Relaxed structures: Ca4AuAg2

One point defect at a time was put into Ca4AuAg2: Ca vacancy (5-fold site); Ag vacancy; C interstitial. The perfect cell has 28 atoms. Its lattice was held, and the atoms relaxed.

Ca4AuAg2 (R-3m), relaxed in r2SCAN:
{"group": "R-3m", "cell": {"a": 5.166, "c": 25.285}, "sites": [["Ag", "6c", 0, 0, 0.2499], ["Au", "3a", 0, 0, 0], ["Ca", "6c", 0, 0, 0.1234], ["Ca", "6c", 0, 0, 0.3732]]}

Ca4AuAg2 (R-3m), relaxed in PBEsol:
{"group": "R-3m", "cell": {"a": 5.113, "c": 24.958}, "sites": [["Ag", "6c", 0, 0, 0.2505], ["Au", "3a", 0, 0, 0], ["Ca", "6c", 0, 0, 0.1237], ["Ca", "6c", 0, 0, 0.3738]]}

A neutral Ca vacancy (5-fold site) in Ca4AuAg2 (R-3m), 28-atom cell, relaxed in r2SCAN:
{"group": "R3m", "cell": {"a": 10.333, "c": 25.285}, "sites": [["Ag", "3a", 0, 0, 0.2472], ["Ag", "3a", 0, 0, 0.7612], ["Ag", "9b", 0.0016, 0.5008, 0.7504], ["Ag", "9b", 0.1728, 0.3456, 0.5827], ["Au", "3a", 0, 0, 0.4931], ["Au", "9b", 0.1675, 0.335, 0.8323], ["Ca", "3a", 0, 0, 0.1234], ["Ca", "3a", 0, 0, 0.3749], ["Ca", "3a", 0, 0, 0.8773], ["Ca", "9b", 0.0016, 0.5008, 0.1272], ["Ca", "9b", 0.028, 0.514, 0.3719], ["Ca", "9b", 0.1677, 0.3354, 0.9576], ["Ca", "9b", 0.1737, 0.3475, 0.2111]]}

A neutral Ca vacancy (5-fold site) in Ca4AuAg2 (R-3m), 28-atom cell, relaxed in PBEsol:
{"group": "R3m", "cell": {"a": 10.227, "c": 24.958}, "sites": [["Ag", "3a", 0, 0, 0.2461], ["Ag", "3a", 0, 0, 0.7615], ["Ag", "9b", 0.0013, 0.5006, 0.7512], ["Ag", "9b", 0.1727, 0.3454, 0.5821], ["Au", "3a", 0, 0, 0.4932], ["Au", "9b", 0.1678, 0.3357, 0.8323], ["Ca", "3a", 0, 0, 0.1224], ["Ca", "3a", 0, 0, 0.3744], ["Ca", "3a", 0, 0, 0.8777], ["Ca", "9b", 0.0018, 0.5009, 0.127], ["Ca", "9b", 0.0279, 0.514, 0.3718], ["Ca", "9b", 0.1674, 0.3347, 0.9579], ["Ca", "9b", 0.1735, 0.3471, 0.2114]]}

A neutral Ag vacancy in Ca4AuAg2 (R-3m), 28-atom cell, relaxed in r2SCAN:
{"group": "R3m", "cell": {"a": 10.333, "c": 25.285}, "sites": [["Ag", "3a", 0, 0, 0.2503], ["Ag", "9b", 0.1668, 0.3336, 0.0833], ["Ag", "9b", 0.1673, 0.3346, 0.5841], ["Au", "3a", 0, 0, 0.4987], ["Au", "9b", 0.1667, 0.3334, 0.8333], ["Ca", "3a", 0, 0, 0.1262], ["Ca", "3a", 0, 0, 0.3756], ["Ca", "3a", 0, 0, 0.62], ["Ca", "3a", 0, 0, 0.8691], ["Ca", "9b", 0.0005, 0.5003, 0.8737], ["Ca", "9b", 0.0036, 0.5018, 0.1276], ["Ca", "9b", 0.0036, 0.5018, 0.6237], ["Ca", "9b", 0.1671, 0.3342, 0.7108]]}

A neutral Ag vacancy in Ca4AuAg2 (R-3m), 28-atom cell, relaxed in PBEsol:
{"group": "R3m", "cell": {"a": 10.227, "c": 24.958}, "sites": [["Ag", "3a", 0, 0, 0.2498], ["Ag", "9b", 0.1669, 0.3337, 0.0839], ["Ag", "9b", 0.1673, 0.3347, 0.5834], ["Au", "3a", 0, 0, 0.4987], ["Au", "9b", 0.1669, 0.3338, 0.8334], ["Ca", "3a", 0, 0, 0.1261], ["Ca", "3a", 0, 0, 0.3754], ["Ca", "3a", 0, 0, 0.6207], ["Ca", "3a", 0, 0, 0.8698], ["Ca", "9b", 0.0001, 0.5, 0.8742], ["Ca", "9b", 0.0027, 0.5014, 0.127], ["Ca", "9b", 0.003, 0.5015, 0.624], ["Ca", "9b", 0.1679, 0.3358, 0.7104]]}

A neutral C interstitial in Ca4AuAg2 (R-3m), 28-atom cell, relaxed in r2SCAN:
{"group": "R-3m", "cell": {"a": 10.333, "c": 25.285}, "sites": [["Ag", "6c", 0, 0, 0.2495], ["Ag", "18h", 0.0136, 0.5068, 0.2458], ["Au", "3b", 0, 0, 0.5], ["Au", "9d", 0, 0.5, 0.5], ["C", "3a", 0, 0, 0], ["Ca", "6c", 0, 0, 0.1222], ["Ca", "6c", 0, 0, 0.3713], ["Ca", "18h", 0.0063, 0.5032, 0.8762], ["Ca", "18h", 0.04, 0.52, 0.6263]]}

A neutral C interstitial in Ca4AuAg2 (R-3m), 28-atom cell, relaxed in PBEsol:
{"group": "R-3m", "cell": {"a": 10.227, "c": 24.958}, "sites": [["Ag", "6c", 0, 0, 0.2488], ["Ag", "18h", 0.0123, 0.5061, 0.2454], ["Au", "3b", 0, 0, 0.5], ["Au", "9d", 0, 0.5, 0.5], ["C", "3a", 0, 0, 0], ["Ca", "6c", 0, 0, 0.1212], ["Ca", "6c", 0, 0, 0.3716], ["Ca", "18h", 0.0058, 0.5029, 0.8764], ["Ca", "18h", 0.0373, 0.5186, 0.6265]]}
